Relaxed structures: RbKO

In RbKO, every K atom was replaced by Li, Na or Cs. Each began in the structure of RbKO, and the atoms and the lattice relaxed within its symmetry.

RbKO (F-43m), relaxed in HSE06 (VASP):
{"group": "F-43m", "cell": {"a": 6.605}, "sites": [["K", "4b", 0, 0, 0.5], ["O", "4c", 0.25, 0.25, 0.25], ["Rb", "4a", 0, 0, 0]]}

RbKO (F-43m), relaxed in LDA (GPAW):
{"group": "F-43m", "cell": {"a": 6.375}, "sites": [["K", "4a", 0, 0, 0], ["O", "4d", 0.25, 0.25, 0.75], ["Rb", "4b", 0, 0, 0.5]]}

RbKO (F-43m), relaxed in LAK (VASP):
{"group": "F-43m", "cell": {"a": 6.601}, "sites": [["K", "4a", 0, 0, 0], ["O", "4d", 0.25, 0.25, 0.75], ["Rb", "4b", 0, 0, 0.5]]}

RbKO (F-43m), relaxed in vdW-DF-cx (SIESTA):
{"group": "F-43m", "cell": {"a": 6.518}, "sites": [["K", "4a", 0, 0, 0], ["O", "4d", 0.25, 0.25, 0.75], ["Rb", "4b", 0, 0, 0.5]]}

RbLiO (F-43m), unstable to distortion according to a learned potential, relaxed in PBEsol (VASP):
{"group": "F-43m", "cell": {"a": 6.049}, "sites": [["Li", "4a", 0, 0, 0], ["O", "4d", 0.25, 0.25, 0.75], ["Rb", "4b", 0, 0, 0.5]]}

RbLiO (F-43m), unstable to distortion according to a learned potential, relaxed in r2SCAN (VASP):
{"group": "F-43m", "cell": {"a": 6.094}, "sites": [["Li", "4a", 0, 0, 0], ["O", "4d", 0.25, 0.25, 0.75], ["Rb", "4b", 0, 0, 0.5]]}

RbLiO (F-43m), unstable to distortion according to a learned potential, relaxed in LDA (GPAW):
{"group": "F-43m", "cell": {"a": 5.957}, "sites": [["Li", "4d", 0.25, 0.25, 0.75], ["O", "4b", 0, 0, 0.5], ["Rb", "4c", 0.25, 0.25, 0.25]]}

RbLiO (F-43m), unstable to distortion according to a learned potential, relaxed in vdW-DF-cx (SIESTA):
{"group": "F-43m", "cell": {"a": 6.054}, "sites": [["Li", "4a", 0, 0, 0], ["O", "4d", 0.25, 0.25, 0.75], ["Rb", "4b", 0, 0, 0.5]]}

RbNaO (F-43m), unstable to distortion according to a learned potential, relaxed in PBEsol (VASP):
{"group": "F-43m", "cell": {"a": 6.25}, "sites": [["Na", "4a", 0, 0, 0], ["O", "4d", 0.25, 0.25, 0.75], ["Rb", "4b", 0, 0, 0.5]]}

RbNaO (F-43m), unstable to distortion according to a learned potential, relaxed in r2SCAN (VASP):
{"group": "F-43m", "cell": {"a": 6.27}, "sites": [["Na", "4a", 0, 0, 0], ["O", "4d", 0.25, 0.25, 0.75], ["Rb", "4b", 0, 0, 0.5]]}

RbNaO (F-43m), unstable to distortion according to a learned potential, relaxed in LDA (GPAW):
{"group": "F-43m", "cell": {"a": 6.127}, "sites": [["Na", "4a", 0, 0, 0], ["O", "4d", 0.25, 0.25, 0.75], ["Rb", "4b", 0, 0, 0.5]]}

RbNaO (F-43m), unstable to distortion according to a learned potential, relaxed in vdW-DF-cx (SIESTA):
{"group": "F-43m", "cell": {"a": 6.262}, "sites": [["Na", "4a", 0, 0, 0], ["O", "4d", 0.25, 0.25, 0.75], ["Rb", "4b", 0, 0, 0.5]]}

RbCsO (F-43m), unstable to distortion according to a learned potential, relaxed in HSE06 (VASP):
{"group": "F-43m", "cell": {"a": 7.002}, "sites": [["Cs", "4d", 0.25, 0.25, 0.75], ["O", "4b", 0, 0, 0.5], ["Rb", "4c", 0.25, 0.25, 0.25]]}

RbCsO (F-43m), unstable to distortion according to a learned potential, relaxed in LDA (GPAW):
{"group": "F-43m", "cell": {"a": 6.746}, "sites": [["Cs", "4d", 0.25, 0.25, 0.75], ["O", "4a", 0, 0, 0], ["Rb", "4c", 0.25, 0.25, 0.25]]}

RbCsO (F-43m), unstable to distortion according to a learned potential, relaxed in LAK (VASP):
{"group": "F-43m", "cell": {"a": 7.039}, "sites": [["Cs", "4a", 0, 0, 0], ["O", "4d", 0.25, 0.25, 0.75], ["Rb", "4b", 0, 0, 0.5]]}

RbCsO (F-43m), unstable to distortion according to a learned potential, relaxed in vdW-DF-cx (SIESTA):
{"group": "F-43m", "cell": {"a": 6.831}, "sites": [["Cs", "4a", 0, 0, 0], ["O", "4d", 0.25, 0.25, 0.75], ["Rb", "4b", 0, 0, 0.5]]}
